BiFeSe3 (R3m)

This crystal was modelled from BiFeO3 (R3m) by replacing O by Se.

How was it computed?
We optimised the atoms and lattice with plane-wave PBEsol in VASP, keeping the symmetry. We then ran LAK (VASP) on the result.

Computing times, on virtual CPUs of a shared server
Method | k-points | One run
PBEsol (VASP) | 8×8×8 | 5 min on 2 CPUs
LAK (VASP) | 8×8×8 | 6.7 min on 6 CPUs
One run is the wall time to compute the 5-atom cell from scratch, at fixed geometry with those k-points, plus any analysis of its bands, orbitals and charges, which differs between methods.

A machine-learned potential finds that this structure, once disturbed, distorts and gains at least 99 meV per atom. The density of states is a broadened average over interpolated bands, and can be 20% or more from the value at the Fermi level itself. Bulk BiFeSe3 was computed with parallel spins. At its relaxed geometry under PBEsol, one antiparallel start ends about 60 meV per magnetic atom higher, and no other order was tried.

What does the calculation predict?
Formation energy (eV/atom): PBEsol gives −0.053
Spin moment per atom (μB): PBEsol gives 0.55, LAK gives 0.62
Volume per atom (Å³): PBEsol gives 23.29
Density of states at E_F (states/eV per atom): PBEsol gives 0.82, LAK gives 0.32

It has no band gap in PBEsol, and the states at the Fermi level are mainly Fe d.

Where are the atoms?
Trigonal, R3m (No. 160, hexagonal axes), with a = 6.843 Å, c = 8.617 Å
Se 9b (0.3458, 0.1729, 0.086)
Fe 3a (0, 0, 0.946)
Bi 3a (0, 0, 0.523)